Relaxed structures: HfMnAu4

Hydrostatic pressure was applied to HfMnAu4. The atoms and the lattice relaxed at each pressure.

HfMnAu4 (P4/mmm), spin-polarized, relaxed in MS-B86bl (VASP):
{"group": "P4/mmm", "cell": {"a": 3.472, "c": 8.643}, "sites": [["Au", "2g", 0, 0, 0.3388], ["Au", "2h", 0.5, 0.5, 0.169], ["Hf", "1a", 0, 0, 0], ["Mn", "1d", 0.5, 0.5, 0.5]]}

HfMnAu4 (P4/mmm), spin-polarized, relaxed in HSE12s (our DFT code):
{"group": "P4/mmm", "cell": {"a": 3.499, "c": 8.823}, "sites": [["Au", "2g", 0, 0, 0.3382], ["Au", "2h", 0.5, 0.5, 0.1653], ["Hf", "1a", 0, 0, 0], ["Mn", "1d", 0.5, 0.5, 0.5]]}

HfMnAu4 (P4/mmm), spin-polarized, relaxed in HSE06 (our DFT code):
{"group": "P4/mmm", "cell": {"a": 3.494, "c": 8.789}, "sites": [["Au", "2g", 0, 0, 0.3387], ["Au", "2h", 0.5, 0.5, 0.166], ["Hf", "1a", 0, 0, 0], ["Mn", "1d", 0.5, 0.5, 0.5]]}

HfMnAu4 (P4/mmm), at 4 GPa, spin-polarized, relaxed in r2SCAN (our DFT code):
{"group": "P4/mmm", "cell": {"a": 3.455, "c": 8.665}, "sites": [["Au", "2g", 0, 0, 0.3402], ["Au", "2h", 0.5, 0.5, 0.1692], ["Hf", "1a", 0, 0, 0], ["Mn", "1d", 0.5, 0.5, 0.5]]}

HfMnAu4 (P4/mmm), at 4 GPa, spin-polarized, relaxed in PBEsol (our DFT code):
{"group": "P4/mmm", "cell": {"a": 3.423, "c": 8.573}, "sites": [["Au", "2g", 0, 0, 0.3407], ["Au", "2h", 0.5, 0.5, 0.1716], ["Hf", "1a", 0, 0, 0], ["Mn", "1d", 0.5, 0.5, 0.5]]}

HfMnAu4 (P4/mmm), at 4 GPa, spin-polarized, relaxed in MS-B86bl (VASP):
{"group": "P4/mmm", "cell": {"a": 3.437, "c": 8.601}, "sites": [["Au", "2g", 0, 0, 0.3392], ["Au", "2h", 0.5, 0.5, 0.1696], ["Hf", "1a", 0, 0, 0], ["Mn", "1d", 0.5, 0.5, 0.5]]}

HfMnAu4 (P4/mmm), at 4 GPa, spin-polarized, relaxed in HSE12s (our DFT code):
{"group": "P4/mmm", "cell": {"a": 3.465, "c": 8.757}, "sites": [["Au", "2g", 0, 0, 0.3385], ["Au", "2h", 0.5, 0.5, 0.1661], ["Hf", "1a", 0, 0, 0], ["Mn", "1d", 0.5, 0.5, 0.5]]}

HfMnAu4 (P4/mmm), at 4 GPa, spin-polarized, relaxed in HSE06 (our DFT code):
{"group": "P4/mmm", "cell": {"a": 3.46, "c": 8.727}, "sites": [["Au", "2g", 0, 0, 0.339], ["Au", "2h", 0.5, 0.5, 0.1668], ["Hf", "1a", 0, 0, 0], ["Mn", "1d", 0.5, 0.5, 0.5]]}

HfMnAu4 (P4/mmm), at 8 GPa, spin-polarized, relaxed in r2SCAN (our DFT code):
{"group": "P4/mmm", "cell": {"a": 3.427, "c": 8.616}, "sites": [["Au", "2g", 0, 0, 0.3404], ["Au", "2h", 0.5, 0.5, 0.1698], ["Hf", "1a", 0, 0, 0], ["Mn", "1d", 0.5, 0.5, 0.5]]}

HfMnAu4 (P4/mmm), at 8 GPa, spin-polarized, relaxed in PBEsol (our DFT code):
{"group": "P4/mmm", "cell": {"a": 3.395, "c": 8.532}, "sites": [["Au", "2g", 0, 0, 0.341], ["Au", "2h", 0.5, 0.5, 0.1722], ["Hf", "1a", 0, 0, 0], ["Mn", "1d", 0.5, 0.5, 0.5]]}

HfMnAu4 (P4/mmm), at 8 GPa, spin-polarized, relaxed in MS-B86bl (VASP):
{"group": "P4/mmm", "cell": {"a": 3.407, "c": 8.556}, "sites": [["Au", "2g", 0, 0, 0.3395], ["Au", "2h", 0.5, 0.5, 0.1702], ["Hf", "1a", 0, 0, 0], ["Mn", "1d", 0.5, 0.5, 0.5]]}

HfMnAu4 (P4/mmm), at 8 GPa, spin-polarized, relaxed in HSE12s (our DFT code):
{"group": "P4/mmm", "cell": {"a": 3.435, "c": 8.7}, "sites": [["Au", "2g", 0, 0, 0.3388], ["Au", "2h", 0.5, 0.5, 0.1668], ["Hf", "1a", 0, 0, 0], ["Mn", "1d", 0.5, 0.5, 0.5]]}

HfMnAu4 (P4/mmm), at 8 GPa, spin-polarized, relaxed in HSE06 (our DFT code):
{"group": "P4/mmm", "cell": {"a": 3.43, "c": 8.673}, "sites": [["Au", "2g", 0, 0, 0.3393], ["Au", "2h", 0.5, 0.5, 0.1675], ["Hf", "1a", 0, 0, 0], ["Mn", "1d", 0.5, 0.5, 0.5]]}

HfMnAu4 (P4/mmm), at 16 GPa, spin-polarized, relaxed in r2SCAN (our DFT code):
{"group": "P4/mmm", "cell": {"a": 3.377, "c": 8.534}, "sites": [["Au", "2g", 0, 0, 0.3409], ["Au", "2h", 0.5, 0.5, 0.1708], ["Hf", "1a", 0, 0, 0], ["Mn", "1d", 0.5, 0.5, 0.5]]}

HfMnAu4 (P4/mmm), at 16 GPa, spin-polarized, relaxed in PBEsol (our DFT code):
{"group": "P4/mmm", "cell": {"a": 3.347, "c": 8.462}, "sites": [["Au", "2g", 0, 0, 0.3415], ["Au", "2h", 0.5, 0.5, 0.1732], ["Hf", "1a", 0, 0, 0], ["Mn", "1d", 0.5, 0.5, 0.5]]}

HfMnAu4 (P4/mmm), at 16 GPa, spin-polarized, relaxed in MS-B86bl (VASP):
{"group": "P4/mmm", "cell": {"a": 3.363, "c": 8.457}, "sites": [["Au", "2g", 0, 0, 0.34], ["Au", "2h", 0.5, 0.5, 0.171], ["Hf", "1a", 0, 0, 0], ["Mn", "1d", 0.5, 0.5, 0.5]]}

HfMnAu4 (P4/mmm), at 16 GPa, spin-polarized, relaxed in HSE12s (our DFT code):
{"group": "P4/mmm", "cell": {"a": 3.384, "c": 8.607}, "sites": [["Au", "2g", 0, 0, 0.3394], ["Au", "2h", 0.5, 0.5, 0.1679], ["Hf", "1a", 0, 0, 0], ["Mn", "1d", 0.5, 0.5, 0.5]]}

HfMnAu4 (P4/mmm), at 16 GPa, spin-polarized, relaxed in HSE06 (our DFT code):
{"group": "P4/mmm", "cell": {"a": 3.381, "c": 8.579}, "sites": [["Au", "2g", 0, 0, 0.3398], ["Au", "2h", 0.5, 0.5, 0.1685], ["Hf", "1a", 0, 0, 0], ["Mn", "1d", 0.5, 0.5, 0.5]]}
